Relaxed structures: Ir2CoNi5Si8

Hydrostatic pressure was applied to Ir2CoNi5Si8. The atoms and the lattice relaxed at each pressure.

Ir2CoNi5Si8 (Pm), at 1.5 GPa, relaxed in PBE (VASP):
{"group": "Pm", "cell": {"a": 5.251, "b": 3.326, "c": 11.657, "beta": 90.08}, "sites": [["Co", "1a", 0.0025, 0, 0.8983], ["Ir", "1b", 0.4952, 0.5, 0.6555], ["Ir", "1b", 0.9931, 0.5, 0.0964], ["Ni", "1a", 0.0103, 0, 0.4048], ["Ni", "1a", 0.5037, 0, 0.8501], ["Ni", "1a", 0.5105, 0, 0.3462], ["Ni", "1b", 0.4941, 0.5, 0.1552], ["Ni", "1b", 0.9956, 0.5, 0.5932], ["Si", "1a", 0.1715, 0, 0.7157], ["Si", "1a", 0.1868, 0, 0.2165], ["Si", "1a", 0.6767, 0, 0.034], ["Si", "1a", 0.6869, 0, 0.5346], ["Si", "1b", 0.3116, 0.5, 0.9547], ["Si", "1b", 0.3184, 0.5, 0.4581], ["Si", "1b", 0.8177, 0.5, 0.2923], ["Si", "1b", 0.8254, 0.5, 0.7944]]}

Ir2CoNi5Si8 (Pm), at 3 GPa, relaxed in PBE (VASP):
{"group": "Pm", "cell": {"a": 5.242, "b": 3.314, "c": 11.627, "beta": 90.08}, "sites": [["Co", "1a", 0.0026, 0, 0.8985], ["Ir", "1b", 0.4949, 0.5, 0.6556], ["Ir", "1b", 0.9929, 0.5, 0.0963], ["Ni", "1a", 0.0108, 0, 0.405], ["Ni", "1a", 0.5038, 0, 0.8499], ["Ni", "1a", 0.511, 0, 0.346], ["Ni", "1b", 0.4939, 0.5, 0.1554], ["Ni", "1b", 0.9954, 0.5, 0.593], ["Si", "1a", 0.1708, 0, 0.7158], ["Si", "1a", 0.1868, 0, 0.2167], ["Si", "1a", 0.676, 0, 0.034], ["Si", "1a", 0.6869, 0, 0.5344], ["Si", "1b", 0.3119, 0.5, 0.9547], ["Si", "1b", 0.3188, 0.5, 0.458], ["Si", "1b", 0.8181, 0.5, 0.2923], ["Si", "1b", 0.8256, 0.5, 0.7945]]}

Ir2CoNi5Si8 (Pm), at 6 GPa, relaxed in PBE (VASP):
{"group": "Pm", "cell": {"a": 5.224, "b": 3.291, "c": 11.573, "beta": 90.08}, "sites": [["Co", "1a", 0.0028, 0, 0.8988], ["Ir", "1b", 0.4943, 0.5, 0.6558], ["Ir", "1b", 0.9924, 0.5, 0.0961], ["Ni", "1a", 0.0118, 0, 0.4053], ["Ni", "1a", 0.504, 0, 0.8495], ["Ni", "1a", 0.512, 0, 0.3456], ["Ni", "1b", 0.4935, 0.5, 0.1559], ["Ni", "1b", 0.995, 0.5, 0.5926], ["Si", "1a", 0.1695, 0, 0.7158], ["Si", "1a", 0.1869, 0, 0.2171], ["Si", "1a", 0.6745, 0, 0.0339], ["Si", "1a", 0.687, 0, 0.534], ["Si", "1b", 0.3123, 0.5, 0.9547], ["Si", "1b", 0.3195, 0.5, 0.4579], ["Si", "1b", 0.8188, 0.5, 0.2925], ["Si", "1b", 0.8258, 0.5, 0.7945]]}
